Relaxed structures: CsYSeTe

In CsYSeTe, every Y atom was replaced by Sc or Lu. Each began in the structure of CsYSeTe, and the atoms and the lattice relaxed within its symmetry.

CsYSeTe (R3m), relaxed in PBEsol (VASP):
{"group": "R3m", "cell": {"a": 4.302, "c": 25.863}, "sites": [["Cs", "3a", 0, 0, 0.9998], ["Se", "3a", 0, 0, 0.2305], ["Te", "3a", 0, 0, 0.4376], ["Y", "3a", 0, 0, 0.84]]}

CsScSeTe (R3m), relaxed in r2SCAN (VASP):
{"group": "R3m", "cell": {"a": 4.18, "c": 26.002}, "sites": [["Cs", "3a", 0, 0, 0.0013], ["Sc", "3a", 0, 0, 0.1599], ["Se", "3a", 0, 0, 0.7726], ["Te", "3a", 0, 0, 0.5582]]}

CsScSeTe (R3m), relaxed in PBEsol (VASP):
{"group": "R3m", "cell": {"a": 4.117, "c": 25.586}, "sites": [["Cs", "3a", 0, 0, 0.9988], ["Sc", "3a", 0, 0, 0.8402], ["Se", "3a", 0, 0, 0.2279], ["Te", "3a", 0, 0, 0.4409]]}

CsLuSeTe (R3m), relaxed in PBEsol (VASP):
{"group": "R3m", "cell": {"a": 4.234, "c": 25.788}, "sites": [["Cs", "3a", 0, 0, 0.0004], ["Lu", "3a", 0, 0, 0.1601], ["Se", "3a", 0, 0, 0.7703], ["Te", "3a", 0, 0, 0.5612]]}

CsScSeTe (R3m), held on the lattice of CsYSeTe, relaxed in r2SCAN (VASP):
{"group": "R3m", "cell": {"a": 4.368, "c": 26.288}, "sites": [["Cs", "3a", 0, 0, 0.9993], ["Sc", "3a", 0, 0, 0.8397], ["Se", "3a", 0, 0, 0.2251], ["Te", "3a", 0, 0, 0.4438]]}

CsScSeTe (R3m), held on the lattice of CsYSeTe, relaxed in PBEsol (VASP):
{"group": "R3m", "cell": {"a": 4.302, "c": 25.863}, "sites": [["Cs", "3a", 0, 0, 0.0003], ["Sc", "3a", 0, 0, 0.1601], ["Se", "3a", 0, 0, 0.7747], ["Te", "3a", 0, 0, 0.557]]}
